Relaxed structures: MnCo2Ga3

Biaxial strain was applied to MnCo2Ga3 in the (110) plane. Positive strain is tensile. The atoms and the rest of the lattice relaxed, so that the only stress is the imposed one.

MnCo2Ga3 (P4/mmm), spin-polarized, relaxed in r2SCAN+rVV10:
{"group": "P4/mmm", "cell": {"a": 2.777, "c": 9.479}, "sites": [["Co", "2g", 0, 0, 0.3453], ["Ga", "1d", 0.5, 0.5, 0.5], ["Ga", "2h", 0.5, 0.5, 0.1878], ["Mn", "1a", 0, 0, 0]]}

MnCo2Ga3 (P4/mmm), -1.2% biaxial strain in the (110) plane, spin-polarized, relaxed in r2SCAN:
{"group": "Cmmm", "cell": {"a": 3.896, "b": 3.975, "c": 9.406}, "sites": [["Co", "4k", 0, 0, 0.3448], ["Ga", "2c", 0, 0.5, 0.5], ["Ga", "4l", 0, 0.5, 0.1871], ["Mn", "2a", 0, 0, 0]]}

MnCo2Ga3 (P4/mmm), -1.2% biaxial strain in the (110) plane, spin-polarized, relaxed in PBEsol:
{"group": "Cmmm", "cell": {"a": 3.875, "b": 3.962, "c": 9.151}, "sites": [["Co", "4k", 0, 0, 0.3404], ["Ga", "2c", 0, 0.5, 0.5], ["Ga", "4l", 0, 0.5, 0.1791], ["Mn", "2a", 0, 0, 0]]}

MnCo2Ga3 (P4/mmm), -1.2% biaxial strain in the (110) plane, spin-polarized, relaxed in r2SCAN+rVV10:
{"group": "Cmmm", "cell": {"a": 3.88, "b": 3.961, "c": 9.365}, "sites": [["Co", "4k", 0, 0, 0.3445], ["Ga", "2c", 0, 0.5, 0.5], ["Ga", "4l", 0, 0.5, 0.1863], ["Mn", "2a", 0, 0, 0]]}

MnCo2Ga3 (P4/mmm), -1.2% biaxial strain in the (110) plane, spin-polarized, relaxed in HSE06 (doubtful):
{"group": "Cmmm", "cell": {"a": 3.946, "b": 4.144, "c": 9.57}, "sites": [["Co", "4k", 0, 0, 0.3461], ["Ga", "2c", 0, 0.5, 0.5], ["Ga", "4l", 0, 0.5, 0.2005], ["Mn", "2a", 0, 0, 0]]}

MnCo2Ga3 (P4/mmm), -2.4% biaxial strain in the (110) plane, spin-polarized, relaxed in r2SCAN:
{"group": "Cmmm", "cell": {"a": 3.849, "b": 4.009, "c": 9.292}, "sites": [["Co", "4k", 0, 0, 0.344], ["Ga", "2c", 0, 0.5, 0.5], ["Ga", "4l", 0, 0.5, 0.1856], ["Mn", "2a", 0, 0, 0]]}

MnCo2Ga3 (P4/mmm), -2.4% biaxial strain in the (110) plane, spin-polarized, relaxed in PBEsol:
{"group": "Cmmm", "cell": {"a": 3.827, "b": 4.004, "c": 9.04}, "sites": [["Co", "4k", 0, 0, 0.3399], ["Ga", "2c", 0, 0.5, 0.5], ["Ga", "4l", 0, 0.5, 0.1785], ["Mn", "2a", 0, 0, 0]]}

MnCo2Ga3 (P4/mmm), -2.4% biaxial strain in the (110) plane, spin-polarized, relaxed in r2SCAN+rVV10:
{"group": "Cmmm", "cell": {"a": 3.833, "b": 3.995, "c": 9.251}, "sites": [["Co", "4k", 0, 0, 0.3437], ["Ga", "2c", 0, 0.5, 0.5], ["Ga", "4l", 0, 0.5, 0.1848], ["Mn", "2a", 0, 0, 0]]}

MnCo2Ga3 (P4/mmm), -2.4% biaxial strain in the (110) plane, spin-polarized, relaxed in HSE06 (doubtful):
{"group": "Cmmm", "cell": {"a": 3.898, "b": 4.173, "c": 9.454}, "sites": [["Co", "4k", 0, 0, 0.3457], ["Ga", "2c", 0, 0.5, 0.5], ["Ga", "4l", 0, 0.5, 0.1994], ["Mn", "2a", 0, 0, 0]]}

MnCo2Ga3 (P4/mmm), -3.6% biaxial strain in the (110) plane, spin-polarized, relaxed in r2SCAN:
{"group": "Cmmm", "cell": {"a": 3.801, "b": 4.043, "c": 9.178}, "sites": [["Co", "4k", 0, 0, 0.3432], ["Ga", "2c", 0, 0.5, 0.5], ["Ga", "4l", 0, 0.5, 0.1841], ["Mn", "2a", 0, 0, 0]]}

MnCo2Ga3 (P4/mmm), -3.6% biaxial strain in the (110) plane, spin-polarized, relaxed in PBEsol:
{"group": "Cmmm", "cell": {"a": 3.78, "b": 4.046, "c": 8.929}, "sites": [["Co", "4k", 0, 0, 0.3394], ["Ga", "2c", 0, 0.5, 0.5], ["Ga", "4l", 0, 0.5, 0.1778], ["Mn", "2a", 0, 0, 0]]}

MnCo2Ga3 (P4/mmm), -3.6% biaxial strain in the (110) plane, spin-polarized, relaxed in r2SCAN+rVV10:
{"group": "Cmmm", "cell": {"a": 3.786, "b": 4.03, "c": 9.137}, "sites": [["Co", "4k", 0, 0, 0.3429], ["Ga", "2c", 0, 0.5, 0.5], ["Ga", "4l", 0, 0.5, 0.1835], ["Mn", "2a", 0, 0, 0]]}

MnCo2Ga3 (P4/mmm), -3.6% biaxial strain in the (110) plane, other dimensions held, spin-polarized, relaxed in r2SCAN:
{"group": "Cmmm", "cell": {"a": 3.801, "b": 3.943, "c": 9.178}, "sites": [["Co", "4k", 0, 0, 0.3428], ["Ga", "2c", 0, 0.5, 0.5], ["Ga", "4l", 0, 0.5, 0.1832], ["Mn", "2a", 0, 0, 0]]}

MnCo2Ga3 (P4/mmm), -3.6% biaxial strain in the (110) plane, other dimensions held, spin-polarized, relaxed in PBEsol:
{"group": "Cmmm", "cell": {"a": 3.78, "b": 3.922, "c": 8.929}, "sites": [["Co", "4k", 0, 0, 0.3392], ["Ga", "2c", 0, 0.5, 0.5], ["Ga", "4l", 0, 0.5, 0.1774], ["Mn", "2a", 0, 0, 0]]}

MnCo2Ga3 (P4/mmm), -3.6% biaxial strain in the (110) plane, other dimensions held, spin-polarized, relaxed in r2SCAN+rVV10:
{"group": "Cmmm", "cell": {"a": 3.786, "b": 3.927, "c": 9.137}, "sites": [["Co", "4k", 0, 0, 0.3425], ["Ga", "2c", 0, 0.5, 0.5], ["Ga", "4l", 0, 0.5, 0.1826], ["Mn", "2a", 0, 0, 0]]}

MnCo2Ga3 (P4/mmm), -3.6% biaxial strain in the (110) plane, other dimensions held, spin-polarized, relaxed in HSE06 (doubtful):
{"group": "Cmmm", "cell": {"a": 3.85, "b": 3.994, "c": 9.337}, "sites": [["Co", "4k", 0, 0, 0.3447], ["Ga", "2c", 0, 0.5, 0.5], ["Ga", "4l", 0, 0.5, 0.1876], ["Mn", "2a", 0, 0, 0]]}
